Computed properties of HfWO4 (Pmmm)

HfWO4 was built from HfTiO4 (Pmmm; itself made from TiO2 by substitution) by replacing Ti by W.

Method
The geometry is from PBEsol (VASP, 520 eV cutoff) under symmetry constraints. Values from the machine-learned potential PET-OMAD-S follow a separate relaxation.

Computing times, on virtual CPUs of a shared server
Method | k-points | One run
PBEsol (VASP) | 11×5×5 | 3.6 min on 1 CPU
LAK (VASP) | 11×5×5 | 5.2 min on 2 CPUs
PET-OMAD-S | n/a | under 1 s on 1 CPU
One run is the wall time to compute the 12-atom cell from scratch, at fixed geometry with those k-points, plus any analysis of its bands, orbitals and charges, which differs between methods.

The density of states is a broadened average over interpolated bands, and can be 20% or more from the value at the Fermi level itself.

Structure
The crystal is orthorhombic (Pmmm). Its primitive cell in extended XYZ format, in Å:
12
Lattice="-3.0271 0 0 0 -6.8356 0 0 0 6.8511" pbc="T T T"
O -1.514 0 2.067
O 0 -1.988 3.426
O 0 -4.848 3.426
O -1.514 0 4.784
O -1.514 -3.418 5.45
O 0 -5.475 0
O 0 -1.36 0
O -1.514 -3.418 1.401
W 0 0 3.426
W -1.514 -3.418 3.426
Hf -1.514 0 0
Hf 0 -3.418 0

Properties
Formation energy (eV/atom): PBEsol gives −2.639
Volume per atom (Å³): PBEsol gives 11.81, PET-OMAD-S gives 11.79
Bulk modulus (GPa): PET-OMAD-S gives 244
Density of states within 0.4 eV of E_F (states/eV per atom): PBEsol gives 0.49

It has no band gap in PBEsol, and the states at the Fermi level are mainly W d.

Stability
At 0 K, PET-OMAD-S finds it unstable, with imaginary vibration in a supercell of 24 atoms (down to 256i cm⁻¹).